Relaxed structures from a DFT study of interstitial As in Ge (Fd-3m)

They can include metastable forms and reference structures, such as a clean host or a free molecule. Learned potentials proposed many of the starting structures, and made any amorphous part.

A periodic cell (AsGe54, charge -1), relaxed in r2SCAN with forces of up to 0.23 eV/Å left:
55
Lattice="8.5147 -8.5147 0 8.5147 0 8.5147 0 -8.5147 8.5147" pbc="T T T"
Ge 4.86 -3.411 2.117
Ge 7.685 -6.219 2.277
Ge 2.08 -0.628 2.307
Ge 9.216 -10.646 3.628
Ge 6.413 -7.814 3.563
Ge 3.554 -4.916 3.556
Ge 5.027 -6.347 4.89
Ge 7.82 -3.56 4.895
Ge 7.797 -9.212 5.015
Ge 10.672 -6.33 5.023
Ge 2.1 -3.572 5.008
Ge 4.972 -0.692 4.958
Ge 3.657 -7.739 6.292
Ge 6.378 -10.608 6.442
Ge 12.058 -10.624 6.378
Ge 9.232 -7.773 6.41
Ge 6.409 -4.943 6.366
Ge 9.213 -13.496 6.473
Ge 2.265 -6.359 7.747
Ge 7.756 -0.766 7.72
Ge 4.954 -9.174 7.799
Ge 10.656 -9.202 7.813
Ge 7.81 -6.349 7.815
Ge 13.498 -6.334 7.843
Ge 4.982 -3.522 7.779
Ge 10.629 -3.471 7.804
Ge 7.778 -12.043 7.856
As 8.075 -15.292 8.612
Ge 1.49 -8.556 8.6
Ge 9.225 -10.614 9.242
Ge 14.913 -10.624 9.247
Ge 6.388 -7.775 9.238
Ge 12.071 -7.772 9.239
Ge 9.239 -4.923 9.233
Ge 12.089 -13.452 9.252
Ge 6.27 -13.344 9.315
Ge 3.457 -10.502 9.257
Ge 10.665 -12.025 10.639
Ge 13.491 -9.2 10.642
Ge 7.808 -9.193 10.655
Ge 4.983 -6.354 10.669
Ge 10.651 -6.35 10.651
Ge 7.817 -3.517 10.661
Ge 12.086 -16.259 12.133
Ge 9.283 -13.458 12.08
Ge 14.914 -13.445 12.096
Ge 6.376 -10.627 12.059
Ge 12.082 -10.617 12.08
Ge 9.236 -7.776 12.074
Ge 13.485 -12.03 13.514
Ge 10.666 -9.195 13.481
Ge 7.81 -6.367 13.488
Ge 9.193 -10.68 14.819
Ge 14.869 -16.298 14.901
Ge 12.059 -13.425 14.969

A periodic cell (AsGe54, charge +1), relaxed in r2SCAN with forces of up to 0.20 eV/Å left:
55
Lattice="8.5147 -8.5147 0 8.5147 0 8.5147 0 -8.5147 8.5147" pbc="T T T"
Ge 4.999 -3.588 2.167
Ge 2.193 -0.735 2.246
Ge 7.722 -6.295 2.315
Ge 9.2 -10.627 3.571
Ge 6.354 -7.851 3.614
Ge 3.545 -4.973 3.575
Ge 2.138 -3.513 4.939
Ge 4.942 -0.72 4.937
Ge 7.799 -9.234 5.01
Ge 4.949 -6.388 4.995
Ge 10.658 -6.38 5.019
Ge 7.799 -3.554 4.97
Ge 9.208 -13.402 6.328
Ge 6.388 -10.65 6.435
Ge 12.048 -10.625 6.396
Ge 3.577 -7.859 6.414
Ge 9.217 -7.799 6.416
Ge 6.387 -4.971 6.407
Ge 2.228 -6.207 7.737
Ge 7.64 -0.817 7.704
Ge 7.801 -12.063 7.831
Ge 10.635 -9.219 7.819
Ge 7.8 -6.382 7.824
Ge 13.476 -6.392 7.835
Ge 4.962 -3.534 7.787
Ge 4.984 -9.262 7.87
Ge 10.671 -3.556 7.867
Ge 1.685 -8.768 8.443
As 8.408 -15.493 8.611
Ge 9.217 -10.635 9.245
Ge 12.047 -7.803 9.25
Ge 6.372 -13.476 9.266
Ge 12.087 -13.434 9.317
Ge 3.602 -10.7 9.339
Ge 14.868 -10.656 9.308
Ge 6.391 -7.801 9.255
Ge 9.22 -4.973 9.255
Ge 10.636 -12.026 10.678
Ge 7.8 -9.227 10.659
Ge 13.446 -9.22 10.676
Ge 4.986 -6.379 10.673
Ge 10.64 -6.384 10.665
Ge 7.81 -3.554 10.669
Ge 12.072 -16.278 12.103
Ge 9.276 -13.459 12.127
Ge 14.899 -13.466 12.101
Ge 6.389 -10.649 12.081
Ge 12.062 -10.645 12.119
Ge 9.218 -7.808 12.071
Ge 13.48 -12.065 13.527
Ge 10.623 -9.222 13.488
Ge 7.806 -6.39 13.478
Ge 14.822 -16.307 14.848
Ge 9.25 -10.699 14.907
Ge 12.069 -13.481 14.96

A periodic cell (AsGe54, net moment 1 μB), relaxed in r2SCAN with forces of up to 0.22 eV/Å left:
55
Lattice="8.5147 -8.5147 0 8.5147 0 8.5147 0 -8.5147 8.5147" pbc="T T T"
Ge 4.914 -3.456 2.13
Ge 7.688 -6.216 2.302
Ge 2.113 -0.655 2.302
Ge 9.201 -10.636 3.608
Ge 6.389 -7.818 3.575
Ge 3.555 -4.926 3.55
Ge 4.998 -6.348 4.921
Ge 7.804 -3.548 4.92
Ge 7.798 -9.208 5.01
Ge 10.669 -6.337 5.021
Ge 2.132 -3.528 4.968
Ge 4.971 -0.684 4.962
Ge 3.615 -7.759 6.325
Ge 9.219 -13.422 6.385
Ge 6.37 -10.603 6.436
Ge 12.057 -10.608 6.386
Ge 9.225 -7.768 6.409
Ge 6.398 -4.945 6.379
Ge 2.227 -6.294 7.739
Ge 7.727 -0.796 7.71
Ge 7.787 -12.028 7.831
Ge 4.946 -9.186 7.823
Ge 10.646 -9.193 7.812
Ge 7.804 -6.35 7.816
Ge 13.48 -6.336 7.834
Ge 4.966 -3.523 7.778
Ge 10.64 -3.483 7.83
As 8.229 -15.33 8.616
Ge 1.55 -8.632 8.563
Ge 9.218 -10.605 9.238
Ge 6.383 -7.773 9.238
Ge 12.059 -7.767 9.24
Ge 9.227 -4.928 9.237
Ge 6.307 -13.371 9.287
Ge 12.078 -13.443 9.271
Ge 3.505 -10.559 9.292
Ge 14.891 -10.632 9.264
Ge 10.65 -12.012 10.647
Ge 7.799 -9.19 10.65
Ge 13.474 -9.195 10.645
Ge 4.979 -6.355 10.666
Ge 10.643 -6.346 10.651
Ge 7.807 -3.525 10.663
Ge 12.087 -16.254 12.128
Ge 9.284 -13.442 12.098
Ge 14.9 -13.445 12.095
Ge 6.382 -10.617 12.067
Ge 12.072 -10.613 12.086
Ge 9.225 -7.772 12.064
Ge 13.481 -12.028 13.512
Ge 10.646 -9.188 13.472
Ge 7.808 -6.36 13.481
Ge 9.217 -10.679 14.833
Ge 14.864 -16.282 14.894
Ge 12.06 -13.423 14.963

A periodic cell (AsGe54, charge -1), relaxed in r2SCAN with forces of up to 0.14 eV/Å left:
55
Lattice="8.5147 -8.5147 0 8.5147 0 8.5147 0 -8.5147 8.5147" pbc="T T T"
Ge 2.317 -0.773 2.106
Ge 7.761 -6.406 2.228
Ge 4.966 -3.551 2.156
As 7.94 -9.765 2.999
Ge 1.392 -2.86 3.008
Ge 3.443 -4.864 3.605
Ge 6.227 -7.688 3.669
Ge 10.664 -6.385 4.983
Ge 4.819 -6.294 4.994
Ge 7.799 -3.554 5.015
Ge 4.984 -0.725 5.034
Ge 7.638 -9.062 5.148
Ge 2.069 -3.539 5.17
Ge 6.397 -10.677 6.436
Ge 9.267 -7.812 6.417
Ge 6.355 -4.995 6.403
Ge 9.202 -13.542 6.519
Ge 12.056 -10.63 6.473
Ge 3.516 -7.789 6.45
Ge 5.018 -9.211 7.764
Ge 7.815 -6.426 7.76
Ge 4.92 -3.601 7.809
Ge 10.67 -3.549 7.835
Ge 7.795 -12.075 7.878
Ge 10.651 -9.204 7.874
Ge 2.026 -6.512 7.936
Ge 13.475 -6.386 7.87
Ge 7.782 -0.759 7.851
Ge 12.019 -13.533 9.244
Ge 14.812 -10.695 9.219
Ge 3.689 -10.634 9.158
Ge 6.403 -7.808 9.235
Ge 9.193 -5.03 9.168
Ge 6.39 -13.488 9.304
Ge 9.231 -10.647 9.281
Ge 12.039 -7.786 9.311
Ge 9.147 -16.479 9.441
Ge 7.71 -3.678 10.561
Ge 10.655 -12.078 10.682
Ge 7.804 -9.221 10.68
Ge 13.484 -9.216 10.698
Ge 4.972 -6.396 10.653
Ge 10.621 -6.34 10.666
Ge 12.095 -16.34 12.123
Ge 9.218 -13.483 12.11
Ge 14.906 -13.517 12.126
Ge 6.387 -10.652 12.105
Ge 12.061 -10.638 12.106
Ge 9.236 -7.798 12.096
Ge 13.491 -12.063 13.502
Ge 10.639 -9.222 13.522
Ge 7.813 -6.408 13.537
Ge 12.081 -13.484 14.939
Ge 9.232 -10.653 14.946
Ge 14.908 -16.324 14.979

A periodic cell (AsGe54, charge -1), relaxed in r2SCAN:
55
Lattice="8.5147 -8.5147 0 8.5147 0 8.5147 0 -8.5147 8.5147" pbc="T T T"
Ge 7.792 -6.42 2.138
Ge 4.946 -3.557 2.135
Ge 2.153 -0.706 2.131
Ge 9.237 -10.623 3.568
Ge 6.492 -7.843 3.672
Ge 3.56 -4.84 3.719
Ge 4.986 -0.72 4.949
Ge 7.905 -9.214 5.03
Ge 5.012 -6.376 4.993
Ge 10.664 -6.372 4.967
Ge 7.82 -3.568 4.985
Ge 2.132 -3.434 5.056
Ge 9.228 -13.445 6.417
Ge 6.431 -10.635 6.4
Ge 3.575 -7.793 6.4
Ge 9.31 -7.846 6.432
Ge 12.135 -10.628 6.456
Ge 6.432 -4.997 6.45
Ge 13.511 -6.322 7.544
Ge 4.998 -9.221 7.803
Ge 2.146 -6.37 7.8
Ge 7.9 -6.397 7.819
Ge 5.017 -3.56 7.826
Ge 10.698 -3.559 7.772
Ge 7.834 -0.686 7.801
Ge 7.759 -12.102 7.854
Ge 10.719 -9.265 7.858
Ge 11.396 -7.052 8.45
Ge 9.252 -16.306 9.241
Ge 6.293 -13.575 9.237
Ge 12.083 -13.477 9.241
Ge 9.227 -10.651 9.232
Ge 3.561 -10.636 9.222
Ge 14.929 -10.617 9.227
Ge 6.423 -7.788 9.22
Ge 9.309 -4.977 9.258
As 12.754 -7.184 10.505
Ge 10.636 -12.073 10.645
Ge 7.806 -9.234 10.646
Ge 5.002 -6.381 10.643
Ge 7.849 -3.504 10.588
Ge 13.598 -9.331 10.802
Ge 10.553 -6.28 10.955
Ge 14.945 -13.434 12.026
Ge 12.081 -16.305 12.067
Ge 9.219 -13.506 12.065
Ge 6.398 -10.673 12.067
Ge 12.047 -10.643 12.063
Ge 9.178 -7.847 12.146
Ge 13.543 -11.976 13.394
Ge 10.66 -9.231 13.508
Ge 7.811 -6.343 13.483
Ge 12.141 -13.349 14.744
Ge 14.957 -16.337 14.85
Ge 9.241 -10.651 14.929

A periodic cell (AsGe128, charge -1), relaxed in r2SCAN:
129
Lattice="11.353 -11.353 0 11.353 0 11.353 0 -11.353 11.353" pbc="T T T"
Ge 4.962 -3.532 2.118
Ge 7.668 -6.261 2.169
Ge 2.186 -0.741 2.235
Ge 10.379 -8.997 2.378
Ge 3.546 -4.95 3.546
Ge 12.047 -13.489 3.582
Ge 9.168 -10.651 3.635
Ge 6.351 -7.787 3.575
Ge 10.635 -12.063 4.991
Ge 7.778 -9.208 4.988
Ge 13.479 -9.208 4.986
Ge 4.937 -6.369 4.981
Ge 10.636 -6.375 4.968
Ge 2.12 -3.559 4.982
Ge 7.795 -3.535 4.969
Ge 4.965 -0.705 4.971
Ge 12.064 -16.336 6.406
Ge 9.216 -13.489 6.396
Ge 14.893 -13.478 6.392
Ge 6.402 -10.649 6.354
Ge 12.06 -10.638 6.396
Ge 3.526 -7.791 6.393
Ge 9.216 -7.793 6.393
Ge 6.378 -4.958 6.392
Ge 5.033 -9.202 7.708
Ge 10.655 -3.578 7.729
Ge 10.635 -14.91 7.801
Ge 7.794 -12.063 7.799
Ge 13.477 -12.057 7.81
Ge 10.638 -9.216 7.805
Ge 16.319 -9.212 7.798
Ge 2.075 -6.435 7.846
Ge 7.805 -6.37 7.808
Ge 13.479 -6.368 7.8
Ge 4.953 -3.549 7.811
Ge 7.776 -0.71 7.753
Ge 3.69 -10.636 9.09
Ge 9.232 -16.328 9.236
Ge 14.878 -16.335 9.214
Ge 6.385 -13.489 9.227
Ge 12.054 -13.486 9.224
Ge 17.737 -13.473 9.214
Ge 9.216 -10.642 9.221
Ge 14.903 -10.634 9.224
Ge 6.386 -7.804 9.21
Ge 12.062 -7.793 9.223
Ge 9.239 -4.947 9.204
Ge 12.037 -19.239 9.315
Ge 2.339 -9.258 10.535
Ge 7.805 -14.903 10.631
Ge 13.476 -14.907 10.638
Ge 4.966 -12.068 10.625
Ge 10.635 -12.062 10.637
Ge 16.327 -12.053 10.639
Ge 7.799 -9.22 10.637
Ge 13.48 -9.215 10.639
Ge 4.968 -6.38 10.629
Ge 10.643 -6.368 10.634
Ge 16.3 -6.366 10.629
Ge 7.818 -3.532 10.625
Ge 13.475 -3.505 10.634
Ge 10.566 -0.795 10.55
Ge 10.609 -17.762 10.687
Ge 19.161 -9.194 10.659
Ge 1.397 -11.272 11.511
As 10.806 -21.138 11.613
Ge 17.747 -16.31 12.046
Ge 14.921 -19.155 12.075
Ge 9.053 -19.003 12.144
Ge 6.328 -16.263 12.052
Ge 12.047 -16.319 12.062
Ge 3.551 -13.475 12.092
Ge 9.214 -13.481 12.063
Ge 14.9 -13.48 12.054
Ge 20.578 -13.485 12.091
Ge 6.381 -10.649 12.055
Ge 12.058 -10.64 12.057
Ge 17.739 -10.621 12.063
Ge 9.223 -7.796 12.054
Ge 14.898 -7.791 12.064
Ge 12.074 -4.952 12.051
Ge 13.474 -17.742 13.462
Ge 10.633 -14.898 13.48
Ge 16.322 -14.9 13.468
Ge 7.798 -12.059 13.478
Ge 13.481 -12.061 13.472
Ge 19.163 -12.035 13.477
Ge 4.978 -9.225 13.486
Ge 10.64 -9.218 13.471
Ge 16.314 -9.212 13.481
Ge 7.805 -6.377 13.473
Ge 13.477 -6.373 13.478
Ge 10.653 -3.55 13.482
Ge 14.916 -21.967 14.944
Ge 17.746 -19.154 14.902
Ge 12.076 -19.122 14.943
Ge 9.207 -16.302 14.914
Ge 14.897 -16.327 14.886
Ge 20.577 -16.312 14.9
Ge 6.378 -13.478 14.904
Ge 12.057 -13.479 14.896
Ge 17.744 -13.472 14.887
Ge 9.221 -10.639 14.898
Ge 14.896 -10.636 14.898
Ge 12.056 -7.796 14.899
Ge 16.318 -17.736 16.309
Ge 13.483 -14.904 16.302
Ge 19.15 -14.896 16.312
Ge 10.642 -12.058 16.312
Ge 16.316 -12.066 16.304
Ge 7.812 -9.216 16.32
Ge 13.476 -9.217 16.312
Ge 10.637 -6.38 16.319
Ge 17.722 -21.987 17.724
Ge 14.9 -19.143 17.748
Ge 12.061 -16.337 17.708
Ge 17.736 -16.32 17.737
Ge 9.218 -13.484 17.726
Ge 14.894 -13.482 17.728
Ge 12.065 -10.643 17.734
Ge 20.583 -19.153 17.751
Ge 16.316 -14.897 19.146
Ge 13.496 -12.057 19.144
Ge 19.152 -17.734 19.161
Ge 10.634 -9.242 19.155
Ge 20.518 -22.006 20.537
Ge 12.036 -13.524 20.504
Ge 17.723 -19.148 20.588
Ge 14.884 -16.294 20.582

A periodic cell (AsGe128, charge -1), relaxed in r2SCAN:
129
Lattice="11.353 -11.353 0 11.353 0 11.353 0 -11.353 11.353" pbc="T T T"
Ge 7.736 -6.317 2.142
Ge 5.019 -3.57 2.143
Ge 10.447 -9.182 2.231
Ge 2.213 -0.712 2.178
Ge 12.064 -13.458 3.529
Ge 6.367 -7.786 3.55
Ge 3.55 -4.953 3.541
Ge 9.166 -10.691 3.596
Ge 4.939 -0.704 4.935
Ge 10.643 -12.075 4.978
Ge 7.808 -9.21 4.954
Ge 13.477 -9.212 4.97
Ge 4.951 -6.372 4.97
Ge 10.648 -6.383 4.952
Ge 2.113 -3.544 4.956
Ge 7.818 -3.535 4.983
Ge 6.429 -10.648 6.329
Ge 12.072 -16.331 6.388
Ge 9.227 -13.494 6.394
Ge 14.885 -13.474 6.369
Ge 12.054 -10.633 6.382
Ge 3.546 -7.786 6.384
Ge 9.225 -7.793 6.375
Ge 6.383 -4.958 6.381
Ge 5.089 -9.177 7.692
Ge 7.68 -0.731 7.677
Ge 10.646 -14.919 7.81
Ge 7.811 -12.06 7.798
Ge 13.471 -12.059 7.799
Ge 10.64 -9.212 7.805
Ge 16.29 -9.212 7.791
Ge 2.094 -6.423 7.832
Ge 7.83 -6.353 7.802
Ge 13.46 -6.351 7.804
Ge 4.937 -3.555 7.793
Ge 10.726 -3.445 7.892
Ge 3.739 -10.579 9.087
Ge 9.243 -16.346 9.239
Ge 14.878 -16.33 9.207
Ge 6.399 -13.479 9.225
Ge 12.055 -13.48 9.22
Ge 17.703 -13.483 9.2
Ge 9.221 -10.633 9.22
Ge 14.888 -10.639 9.219
Ge 6.415 -7.775 9.204
Ge 12.057 -7.788 9.223
Ge 9.25 -4.924 9.2
Ge 12.102 -19.241 9.307
Ge 7.822 -14.903 10.637
Ge 13.467 -14.912 10.638
Ge 4.978 -12.062 10.638
Ge 10.64 -12.056 10.641
Ge 16.301 -12.067 10.641
Ge 2.473 -9.157 10.581
Ge 7.806 -9.21 10.642
Ge 13.474 -9.215 10.643
Ge 19.102 -9.187 10.64
Ge 4.994 -6.35 10.625
Ge 10.635 -6.365 10.639
Ge 16.28 -6.355 10.637
Ge 7.746 -3.59 10.618
Ge 10.163 -0.816 10.556
Ge 10.637 -17.785 10.675
Ge 13.495 -3.498 10.704
Ge 1.634 -11.28 11.344
As 10.931 -21.416 11.433
Ge 6.372 -16.302 12.039
Ge 9.113 -19.089 12.113
Ge 15.003 -19.075 12.093
Ge 12.046 -16.326 12.06
Ge 17.724 -16.319 12.058
Ge 20.409 -13.584 12.138
Ge 3.626 -13.507 12.136
Ge 9.224 -13.475 12.065
Ge 14.881 -13.488 12.059
Ge 6.391 -10.637 12.055
Ge 12.058 -10.636 12.062
Ge 17.707 -10.632 12.055
Ge 9.225 -7.79 12.059
Ge 14.886 -7.792 12.065
Ge 12.057 -4.953 12.061
Ge 13.478 -17.74 13.476
Ge 10.642 -14.898 13.486
Ge 16.296 -14.911 13.484
Ge 7.809 -12.05 13.486
Ge 13.475 -12.061 13.486
Ge 19.078 -12.066 13.514
Ge 5 -9.21 13.498
Ge 10.643 -9.212 13.484
Ge 16.305 -9.214 13.489
Ge 7.806 -6.372 13.481
Ge 13.471 -6.372 13.488
Ge 10.633 -3.544 13.489
Ge 14.909 -21.965 14.911
Ge 12.055 -19.181 14.875
Ge 17.759 -19.143 14.915
Ge 9.211 -16.308 14.902
Ge 14.879 -16.321 14.912
Ge 20.572 -16.314 14.914
Ge 6.401 -13.477 14.909
Ge 12.058 -13.479 14.908
Ge 17.683 -13.489 14.928
Ge 9.231 -10.637 14.906
Ge 14.885 -10.633 14.906
Ge 12.057 -7.793 14.906
Ge 16.317 -17.732 16.325
Ge 13.471 -14.899 16.338
Ge 19.143 -14.895 16.328
Ge 10.638 -12.064 16.333
Ge 16.284 -12.062 16.342
Ge 7.816 -9.215 16.331
Ge 13.473 -9.212 16.33
Ge 10.632 -6.387 16.337
Ge 17.667 -21.975 17.673
Ge 14.875 -19.13 17.742
Ge 12.054 -10.635 17.743
Ge 20.587 -19.166 17.772
Ge 12.018 -16.286 17.753
Ge 17.731 -16.315 17.751
Ge 9.236 -13.495 17.759
Ge 14.863 -13.467 17.772
Ge 19.149 -17.74 19.172
Ge 16.311 -14.888 19.168
Ge 13.501 -11.993 19.193
Ge 10.635 -9.253 19.2
Ge 20.348 -21.991 20.432
Ge 17.685 -19.135 20.573
Ge 14.859 -16.276 20.588
Ge 12.094 -13.272 20.775

A periodic cell (AsGe128, charge +1), relaxed in r2SCAN:
129
Lattice="11.353 -11.353 0 11.353 0 11.353 0 -11.353 11.353" pbc="T T T"
Ge 7.771 -6.351 2.163
Ge 5.059 -3.641 2.192
Ge 2.236 -0.804 2.234
Ge 10.547 -9.12 2.262
Ge 12.061 -13.5 3.573
Ge 9.21 -10.671 3.594
Ge 6.38 -7.808 3.559
Ge 3.562 -4.995 3.576
Ge 10.658 -12.072 4.991
Ge 7.802 -9.217 4.986
Ge 13.497 -9.235 4.992
Ge 4.975 -6.408 4.996
Ge 10.638 -6.385 4.985
Ge 7.828 -3.555 4.994
Ge 2.147 -3.549 4.97
Ge 4.975 -0.725 4.976
Ge 12.061 -16.296 6.367
Ge 9.227 -13.486 6.398
Ge 14.907 -13.486 6.398
Ge 6.389 -10.647 6.395
Ge 12.066 -10.643 6.404
Ge 3.549 -7.814 6.402
Ge 9.229 -7.81 6.405
Ge 6.39 -4.969 6.397
Ge 10.653 -14.899 7.813
Ge 7.812 -12.063 7.814
Ge 13.489 -12.066 7.814
Ge 4.986 -9.218 7.818
Ge 10.647 -9.228 7.823
Ge 16.325 -9.231 7.815
Ge 7.804 -6.389 7.816
Ge 13.484 -6.392 7.817
Ge 2.146 -6.334 7.767
Ge 4.976 -3.552 7.817
Ge 10.635 -3.576 7.81
Ge 7.761 -0.723 7.768
Ge 12.021 -19.054 9.143
Ge 9.223 -16.309 9.225
Ge 14.904 -16.312 9.233
Ge 6.403 -13.492 9.226
Ge 12.066 -13.479 9.23
Ge 17.734 -13.478 9.232
Ge 3.592 -10.696 9.237
Ge 9.229 -10.65 9.236
Ge 14.901 -10.644 9.231
Ge 6.396 -7.807 9.24
Ge 12.069 -7.811 9.235
Ge 9.224 -4.98 9.237
Ge 2.22 -9.03 10.518
Ge 10.465 -0.807 10.507
Ge 4.977 -6.379 10.646
Ge 7.804 -3.551 10.643
Ge 10.622 -17.716 10.667
Ge 7.816 -14.901 10.654
Ge 13.485 -14.897 10.65
Ge 5.004 -12.117 10.696
Ge 10.65 -12.066 10.655
Ge 16.317 -12.063 10.652
Ge 7.816 -9.228 10.654
Ge 13.487 -9.23 10.656
Ge 19.14 -9.201 10.669
Ge 10.648 -6.397 10.652
Ge 16.321 -6.395 10.657
Ge 13.534 -3.579 10.696
Ge 1.69 -11.612 11.284
As 11.272 -21.198 11.414
Ge 9.163 -19.092 12.112
Ge 14.93 -19.123 12.126
Ge 6.406 -16.338 12.056
Ge 12.063 -16.308 12.069
Ge 17.742 -16.315 12.077
Ge 9.228 -13.48 12.071
Ge 14.901 -13.481 12.071
Ge 20.551 -13.504 12.121
Ge 6.406 -10.65 12.072
Ge 12.065 -10.645 12.07
Ge 17.73 -10.641 12.069
Ge 9.231 -7.81 12.074
Ge 14.9 -7.809 12.073
Ge 12.071 -4.987 12.07
Ge 3.667 -13.598 12.169
Ge 13.48 -17.713 13.506
Ge 10.646 -14.897 13.491
Ge 16.321 -14.896 13.492
Ge 7.812 -12.072 13.498
Ge 13.483 -12.063 13.489
Ge 19.141 -12.052 13.503
Ge 4.989 -9.238 13.498
Ge 10.65 -9.229 13.492
Ge 16.318 -9.226 13.493
Ge 7.815 -6.384 13.485
Ge 13.492 -6.392 13.498
Ge 10.664 -3.563 13.493
Ge 14.93 -21.991 14.932
Ge 17.747 -19.15 14.906
Ge 12.098 -19.139 14.946
Ge 9.23 -16.314 14.91
Ge 14.911 -16.31 14.922
Ge 20.578 -16.316 14.909
Ge 6.415 -13.496 14.928
Ge 12.066 -13.481 14.906
Ge 17.738 -13.485 14.919
Ge 9.227 -10.645 14.905
Ge 14.901 -10.646 14.907
Ge 12.067 -7.808 14.906
Ge 16.325 -17.743 16.332
Ge 13.483 -14.897 16.331
Ge 19.162 -14.902 16.333
Ge 10.643 -12.068 16.323
Ge 16.321 -12.06 16.329
Ge 7.811 -9.223 16.319
Ge 13.488 -9.224 16.325
Ge 10.652 -6.382 16.318
Ge 17.726 -21.989 17.72
Ge 20.575 -19.145 17.731
Ge 12.07 -16.326 17.744
Ge 17.741 -16.321 17.748
Ge 14.91 -13.486 17.744
Ge 12.067 -10.648 17.73
Ge 14.91 -19.159 17.755
Ge 9.235 -13.483 17.753
Ge 10.643 -9.222 19.133
Ge 19.161 -17.739 19.168
Ge 16.325 -14.905 19.17
Ge 13.485 -12.067 19.151
Ge 20.482 -21.955 20.501
Ge 17.733 -19.153 20.581
Ge 14.912 -16.334 20.582
Ge 12.11 -13.537 20.576

A periodic cell (AsGe128, net moment 1 μB), relaxed in r2SCAN with forces of up to 0.11 eV/Å left:
129
Lattice="11.353 -11.353 0 11.353 0 11.353 0 -11.353 11.353" pbc="T T T"
Ge 7.714 -6.296 2.172
Ge 4.993 -3.576 2.156
Ge 10.47 -9.053 2.328
Ge 2.192 -0.775 2.273
Ge 12.048 -13.504 3.602
Ge 9.192 -10.667 3.606
Ge 6.368 -7.793 3.566
Ge 3.549 -4.971 3.56
Ge 10.638 -12.07 5.004
Ge 7.797 -9.213 4.98
Ge 13.488 -9.221 5.004
Ge 4.954 -6.385 4.986
Ge 10.633 -6.38 4.978
Ge 2.134 -3.559 4.99
Ge 7.801 -3.539 4.984
Ge 4.976 -0.717 4.989
Ge 12.062 -16.317 6.39
Ge 9.214 -13.486 6.409
Ge 14.9 -13.482 6.401
Ge 6.404 -10.649 6.364
Ge 12.061 -10.643 6.407
Ge 3.544 -7.801 6.392
Ge 9.221 -7.802 6.398
Ge 6.383 -4.967 6.393
Ge 10.645 -14.904 7.815
Ge 7.797 -12.06 7.816
Ge 13.482 -12.065 7.823
Ge 5.013 -9.219 7.753
Ge 10.64 -9.222 7.818
Ge 16.323 -9.225 7.816
Ge 2.127 -6.373 7.799
Ge 7.801 -6.383 7.816
Ge 13.477 -6.378 7.815
Ge 4.968 -3.551 7.817
Ge 10.636 -3.595 7.753
Ge 7.79 -0.711 7.797
Ge 3.629 -10.655 9.149
Ge 12.044 -19.124 9.21
Ge 9.221 -16.311 9.233
Ge 14.897 -16.321 9.227
Ge 6.379 -13.477 9.232
Ge 12.059 -13.484 9.237
Ge 17.738 -13.479 9.227
Ge 9.219 -10.642 9.232
Ge 14.902 -10.641 9.236
Ge 6.387 -7.812 9.219
Ge 12.06 -7.802 9.231
Ge 9.23 -4.969 9.22
Ge 2.239 -9.176 10.538
Ge 10.59 -0.824 10.536
Ge 7.798 -14.894 10.646
Ge 4.962 -6.397 10.642
Ge 16.313 -6.38 10.648
Ge 7.814 -3.545 10.642
Ge 10.614 -17.731 10.672
Ge 13.482 -14.905 10.653
Ge 4.961 -12.079 10.666
Ge 10.64 -12.062 10.654
Ge 16.322 -12.064 10.653
Ge 7.801 -9.224 10.652
Ge 13.48 -9.221 10.654
Ge 19.148 -9.196 10.675
Ge 10.643 -6.384 10.652
Ge 13.497 -3.543 10.666
Ge 1.541 -11.478 11.419
As 11.108 -21.055 11.508
Ge 14.907 -19.161 12.098
Ge 9.104 -19.037 12.135
Ge 6.359 -16.292 12.055
Ge 12.05 -16.313 12.068
Ge 17.743 -16.326 12.057
Ge 3.59 -13.525 12.133
Ge 9.218 -13.482 12.068
Ge 14.898 -13.48 12.071
Ge 20.579 -13.492 12.098
Ge 6.386 -10.65 12.065
Ge 12.059 -10.641 12.07
Ge 17.729 -10.632 12.069
Ge 9.222 -7.803 12.069
Ge 14.901 -7.801 12.069
Ge 12.069 -4.969 12.066
Ge 13.472 -17.733 13.486
Ge 10.636 -14.897 13.493
Ge 16.326 -14.906 13.477
Ge 7.804 -12.064 13.492
Ge 13.479 -12.061 13.493
Ge 19.153 -12.052 13.486
Ge 4.974 -9.238 13.499
Ge 10.641 -9.222 13.491
Ge 16.315 -9.217 13.496
Ge 7.804 -6.386 13.49
Ge 13.484 -6.386 13.492
Ge 10.657 -3.557 13.5
Ge 17.738 -19.158 14.91
Ge 9.212 -16.303 14.918
Ge 14.908 -16.323 14.899
Ge 20.576 -16.32 14.911
Ge 6.389 -13.484 14.911
Ge 12.059 -13.482 14.908
Ge 17.743 -13.487 14.899
Ge 9.219 -10.641 14.907
Ge 14.899 -10.641 14.909
Ge 12.059 -7.801 14.907
Ge 14.921 -21.982 14.954
Ge 12.087 -19.127 14.957
Ge 16.32 -17.74 16.331
Ge 13.487 -14.906 16.314
Ge 19.158 -14.901 16.33
Ge 10.637 -12.064 16.325
Ge 16.325 -12.067 16.315
Ge 7.804 -9.223 16.331
Ge 13.48 -9.22 16.326
Ge 10.641 -6.387 16.331
Ge 17.734 -21.996 17.742
Ge 20.573 -19.155 17.749
Ge 12.067 -16.337 17.717
Ge 17.739 -16.32 17.748
Ge 9.217 -13.481 17.742
Ge 14.907 -13.488 17.731
Ge 12.063 -10.646 17.734
Ge 14.904 -19.15 17.762
Ge 13.488 -12.07 19.144
Ge 19.155 -17.737 19.174
Ge 16.32 -14.901 19.166
Ge 10.644 -9.227 19.153
Ge 12.073 -13.564 20.501
Ge 20.538 -21.98 20.562
Ge 17.729 -19.154 20.588
Ge 14.896 -16.314 20.585
